Relaxed structures: Mg2SiSe6S

Biaxial strain was applied to a sheet of Mg2SiSe6S in its plane. Positive strain is tensile. Only the atoms relaxed in the strained cells.

A sheet of Mg2SiSe6S, unstable to distortion according to a learned potential, relaxed in PBE (GPAW):
10
Lattice="6.7574 0 0 -3.3787 5.8521 0 0 0 16.4585" pbc="T T F"
Se 2.388 0.11 6.484
Se 5.468 2.013 6.484
Se 2.28 3.729 6.484
Mg 0 0 7.328
Si 3.379 1.951 7.43
Mg 0 3.901 7.788
S 3.379 1.951 9.617
Se 0.789 2.652 10.077
Se -1.477 3.843 10.077
Se 0.688 5.209 10.077

A sheet of Mg2SiSe6S, -1.5% biaxial strain in its plane, relaxed in PBE (GPAW) (doubtful: the cells may differ in a second way, such as a distortion that only some of them made, so their differences needn't come from the stated change):
10
Lattice="6.6562 0 0 -3.3281 5.7644 0 0 0 16.4585" pbc="T T F"
Se 2.17 0.036 6.526
Se 5.539 1.862 6.526
Se 2.274 3.867 6.526
Si 3.328 1.921 6.952
Mg 0 3.843 7.979
Mg 0 0 8.158
S 3.328 1.921 9.304
Se 1.162 2.092 9.958
Se -2.097 3.712 9.958
Se 0.935 5.725 9.958

A sheet of Mg2SiSe6S, -0.75% biaxial strain in its plane, relaxed in PBE (GPAW) (doubtful: the cells may differ in a second way, such as a distortion that only some of them made, so their differences needn't come from the stated change):
10
Lattice="6.7069 0 0 -3.3534 5.8083 0 0 0 16.4585" pbc="T T F"
Se 2.232 0.02 6.534
Se 5.574 1.923 6.534
Se 2.255 3.865 6.534
Si 3.353 1.936 6.94
Mg 0 0 8.099
Mg 0 3.872 8.055
S 3.353 1.936 9.288
Se 4.402 0.046 9.954
Se 1.192 1.973 9.954
Se 4.466 3.789 9.954

A sheet of Mg2SiSe6S, +0.75% biaxial strain in its plane, relaxed in PBE (GPAW) (doubtful: the cells may differ in a second way, such as a distortion that only some of them made, so their differences needn't come from the stated change):
10
Lattice="6.8082 0 0 -3.4041 5.8961 0 0 0 16.4585" pbc="T T F"
Se 2.289 0.034 6.55
Se 5.634 1.966 6.55
Se 2.289 3.897 6.55
Si 3.404 1.965 6.956
Mg 0 0 8.059
Mg 0 3.931 8.061
S 3.404 1.965 9.293
Se 4.489 0.086 9.942
Se 1.234 1.965 9.942
Se 4.489 3.845 9.942

A sheet of Mg2SiSe6S, +1.5% biaxial strain in its plane, relaxed in PBE (GPAW) (doubtful: the cells may differ in a second way, such as a distortion that only some of them made, so their differences needn't come from the stated change):
10
Lattice="6.8589 0 0 -3.4295 5.94 0 0 0 16.4585" pbc="T T F"
Se 2.311 0.045 6.557
Se 5.665 1.979 6.557
Se 2.313 3.916 6.557
Si 3.429 1.98 6.962
Mg 0 0 8.053
Mg 0 3.96 8.053
S 3.429 1.98 9.294
Se 4.512 0.094 9.937
Se 1.255 1.986 9.937
Se 4.521 3.86 9.937
